Crystal record: Pd2Pt2CoNi (P4mm)

Pd2Pt2CoNi was modelled from Pt2Ni (I4/mmm) by making a 2 + 2 superlattice of Ni and Co (001) planes, then making a 1 + 1 superlattice of Pt and Pd (100) planes.

PBEsol: plane-wave DFT (our DFT code), gave the structure
HSE06: hybrid DFT (our DFT code), at the PBEsol geometry

Computing times, on virtual CPUs of a shared AMD EPYC server
Method | k-points | One run
PBEsol (our DFT code) | 11×11×2 | 2.9 min on 2 CPUs
OFR2 (VASP) | 11×11×2 | not given
r2SCAN (Quantum ESPRESSO) | 11×11×2 | not given
HSE06 (our DFT code) | 10×10×2 | 4.7 min on 16 CPUs
One run is the wall time to compute the 12-atom cell from scratch, at fixed geometry with those k-points, plus any analysis of its bands, orbitals and charges, which differs between methods.

HSE06 tends to make a metal's bands too wide and its moments too large, so a GGA is often nearer to measurement. The density of states is a broadened average over interpolated bands, and can be 20% or more from the value at the Fermi level itself. The spins were started parallel, and another order may lie lower. The k-mesh alone can make changes of about 3% in the density of states, so its trend here is hardly resolved.

{"space_group": "P4mm (No. 99)", "abc_angstrom": [2.698, 2.698, 22.191], "angles": [90, 90, 90], "sites": [["Co", "1a", 0, 0, 0.9994], ["Ni", "1a", 0, 0, 0.5007], ["Co", "1b", 0.5, 0.5, 0.2506], ["Ni", "1b", 0.5, 0.5, 0.7492], ["Pd", "1a", 0, 0, 0.1719], ["Pd", "1a", 0, 0, 0.6711], ["Pt", "1b", 0.5, 0.5, 0.4221], ["Pt", "1b", 0.5, 0.5, 0.9199], ["Pt", "1b", 0.5, 0.5, 0.0787], ["Pt", "1b", 0.5, 0.5, 0.5794], ["Pd", "1a", 0, 0, 0.3293], ["Pd", "1a", 0, 0, 0.8275]]}

Property | PBEsol | HSE06
Formation energy (eV/atom) | −0.044 | n/a
Spin moment per atom (μB) | 0.70 | 0.78
Volume per atom (Å³) | 13.47 | n/a
Density of states within 0.4 eV of E_F (states/eV per atom) | 1.23 | 0.35

It has no band gap in PBEsol, and the states at the Fermi level are mainly Ni d, Co d, Pd d and Pt d. It has none in HSE06 either.

At 0 K, the machine-learned potential PET-OMat-S finds no imaginary vibration at the zone centre.